In2Ga6AsP3Sb4 (Fmm2)

This crystal was modelled from InGa3P2Sb2 (P-4m2; itself made from GaSb by substitution) by replacing 25% of the P by As in an ordered pattern.

Structure relaxed by HSE06 in the program VASP. Relaxed separately: r2SCAN (VASP) and the machine-learned potential PET-OMat-S.

Computing times, on virtual CPUs of a shared Intel Xeon server
Method | k-points | One run
HSE06 (VASP) | 3×3×3 | 32 min on 16 CPUs
r2SCAN (VASP) | 4×4×4 | 2.7 min on 8 CPUs
B1WC (VASP) | 2×2×2 | 4.7 min on 12 CPUs
PET-OMat-S | n/a | under 1 s on 1 CPU
One run is the wall time to compute the 16-atom cell from scratch, at fixed geometry with those k-points, plus any analysis of its bands, orbitals and charges, which differs between methods. Semilocal runs correct the energies, forces and stresses of HSE06 (VASP) for a coarse k-mesh, and a single run's time leaves them out.

Spin-orbit coupling is left out of the properties listed below, though the crystal holds Sb. The formation energy's elemental references include orthorhombic P. The HSE06 k-mesh is coarse, which can put its gap about 0.05 eV off.

The crystal is orthorhombic (Fmm2). Its primitive cell in POSCAR format:
In2Ga6AsP3Sb4
1.0
-4.1931 4.1975 0
-4.1931 -4.1975 0
4.1931 0 11.8875
As P Ga In Sb
1 3 6 2 4
Direct
0.4368 0.9368 0.3737
0.9375 0.4375 0.3749
0.0637 0.0637 0.6275
0.5637 0.5637 0.6275
0.3691 0.365 0.7341
0.865 0.8691 0.7341
0.002 0.502 0.999
0.497 0.997 0.999
0.1252 0.1389 0.2641
0.6389 0.6252 0.2641
0.2475 0.7475 0.5031
0.7555 0.2555 0.5031
0.6843 0.1843 0.8686
0.1824 0.6824 0.8649
0.8156 0.8156 0.1312
0.3156 0.3156 0.1312

Method | Band gap (eV) | Formation energy (eV/atom) | Volume per atom (Å³) | Bulk modulus (GPa)
HSE06 | 0.66 | −0.290 | 26.15 | n/a
r2SCAN | 0.31 | −0.292 | 26.14 | n/a
PET-OMat-S | n/a | −0.192 | 27.08 | 52

In HSE06 the gap is direct in this ordered cell; the valence edge is mainly Sb p; the conduction edge is mainly Ga s and Sb s. Local-orbital LDA in the program SIESTA disagrees on the band gap, giving 0.00 eV. PBEsol in the program VASP disagrees on the band gap, giving 0.00 eV.

At 0 K, PET-OMat-S finds no imaginary vibration in a supercell of 64 atoms.